ErCrFe11 (Imm2)

The starting structure is that of SmMoFe11 (Imm2), with Sm replaced by Er, and Mo replaced by Cr.

VASP relaxed the atoms and the lattice in PBE, with PBE PAW potentials (Cr_pv, Fe_pv, Er_3), a 520 eV cutoff, Gaussian smearing of 0.1 eV and 6×6×6 k-points along the computed cell's own vectors. The spins are collinear and spin–orbit coupling is left out, so no moment has an orbital part. An atom's moment is the part within a sphere round it, so the atoms' moments needn't add up to the cell's. In a test, such moments on V to Ni lay typically 0.2 to 0.4 μB from measured ordered moments.

Computing times, on virtual CPUs of a shared Intel Xeon server
Method | k-points | Work | Runs | Total CPU time
PBE (VASP) | 6×6×6 | 1 cell of 13 atoms, relaxed | 6 | 51 h
A total includes any relaxation, mostly from another method's geometry, and further runs for band edges, spin states, other properties or references, whose cells and meshes can differ.

The 4f electrons of Er are frozen in the core, as in Er³⁺, so no computed moment includes theirs. By Hund's rules the free ion has 9 μB, from spin and orbit together, and a crystal's field can lower that. The PBE formation energy is against the pure elements, each relaxed by the same method, and has no fitted corrections. In a test on known compounds, such values lay typically 0.05 eV per atom from measured enthalpies, and over 0.18 in one case of ten. It doesn't show whether the crystal is stable against other compounds.

The crystal is orthorhombic (Imm2). Its 13-atom cell in fractional coordinates:
a, b, c = 6.382, 6.382, 6.382 Å; α, β, γ = 137.09°, 98.5°, 96.88°
Cr 0.6339 0.6339 0
Fe 0.2291 0.7291 0.5
Fe 0.7694 0.2694 0.5
Fe 0.2206 0.4993 0.7212
Fe 0.7781 0.4993 0.2788
Fe 0.9986 0.0003 0.4981
Fe 0.9986 0.5005 0.9983
Fe 0.5022 0.0003 0.0017
Fe 0.5022 0.5005 0.5019
Fe 0.3659 0.3659 0
Fe 0.64 0.9981 0.6419
Fe 0.3562 0.9981 0.3581
Er 0.0055 0.0055 0

Spin moments in μB, without the 4f electrons of Er, in the same order of atoms:
PBE: −2.23 2.24 2.06 2.22 2.22 1.81 1.81 1.81 1.81 2.26 2.43 2.43 −0.43

Property | Method and value
Net spin moment of the 13-atom cell, without the 4f electrons of Er | PBE gives 19.99 μB
Formation energy | PBE gives −0.027 eV/atom
Volume | PBE gives 12.67 Å³ per atom

In PBE the state given has antiparallel spins that don't cancel, and no gap or one of under 0.1 eV. Its spins started with sizes of 3 μB on Cr and 3 μB on Fe. The crystal was first relaxed from a start with parallel spins, and one other pattern of signs was then tried at that geometry. That ended with much the same moments as the first. An order that wasn't tried may lie lower. The relaxation kept the symmetry of the atoms and their starting spins. Any distortions of under 0.02 Å were then averaged out.